Relaxed structures: MnNiSTe

Sheets with different numbers of (0001) layers were taken from layered MnNiSTe, stacked as in the bulk. Indices refer to the conventional cell of the ordered crystal (R3m). Each sheet stands free in vacuum, and its atoms and in-plane lattice relaxed.

A sheet of MnNiSTe (R3m), 1 layer, spin-polarized, relaxed in r2SCAN+rVV10 (doubtful):
4
Lattice="3.8818 0 0 -1.9409 3.3617 0 0 0 16.3773" pbc="T T F"
S 1.941 1.121 6.547
Mn 0 2.241 7.438
Ni 1.941 1.121 8.758
Te 0 0 9.806

A sheet of MnNiSTe (R3m), 1 layer, spin-polarized, relaxed in rVV10:
4
Lattice="3.8271 0 0 -1.9135 3.3143 0 0 0 16.3773" pbc="T T F"
S 1.914 1.105 6.487
Mn 0 2.21 7.424
Ni 1.914 1.105 8.72
Te 0 0 9.917

A sheet of MnNiSTe (R3m), 2 layers, spin-polarized, relaxed in r2SCAN+rVV10 (doubtful):
8
Lattice="3.8875 0 0 -1.9437 3.3667 0 0 0 22.7608" pbc="T T F"
S 1.944 1.122 6.595
Mn 0 2.244 7.485
Ni 1.944 1.122 8.803
Te 0 0 9.838
S 0 2.244 12.887
Mn 0 0 13.782
Ni 0 2.244 15.1
Te 1.944 1.122 16.142

A sheet of MnNiSTe (R3m), 2 layers, spin-polarized, relaxed in rVV10:
8
Lattice="3.835 0 0 -1.9175 3.3212 0 0 0 22.7608" pbc="T T F"
S 1.918 1.107 6.451
Mn 0 2.214 7.381
Ni 1.918 1.107 8.678
Te 0 0 9.858
S 0 2.214 12.911
Mn 0 0 13.861
Ni 0 2.214 15.151
Te 1.918 1.107 16.34

A sheet of MnNiSTe (R3m), 3 layers, spin-polarized, relaxed in r2SCAN+rVV10 (doubtful):
12
Lattice="3.893 0 0 -1.9465 3.3714 0 0 0 29.1443" pbc="T T F"
S 1.947 1.124 6.706
Mn 0 2.248 7.594
Ni 1.947 1.124 8.912
Te 0 0 9.942
S 0 2.248 12.937
Mn 0 0 13.83
Ni 0 2.248 15.144
Te 1.947 1.124 16.164
S 0 0 19.165
Mn 1.947 1.124 20.061
Ni 0 0 21.378
Te 0 2.248 22.414

A sheet of MnNiSTe (R3m), 3 layers, spin-polarized, relaxed in rVV10:
12
Lattice="3.8455 0 0 -1.9228 3.3303 0 0 0 29.1443" pbc="T T F"
S 1.923 1.11 6.46
Mn 0 2.22 7.389
Ni 1.923 1.11 8.685
Te 0 0 9.852
S 0 2.22 12.877
Mn 0 0 13.821
Ni 0 2.22 15.11
Te 1.923 1.11 16.272
S 0 0 19.297
Mn 1.923 1.11 20.245
Ni 0 0 21.535
Te 0 2.22 22.708
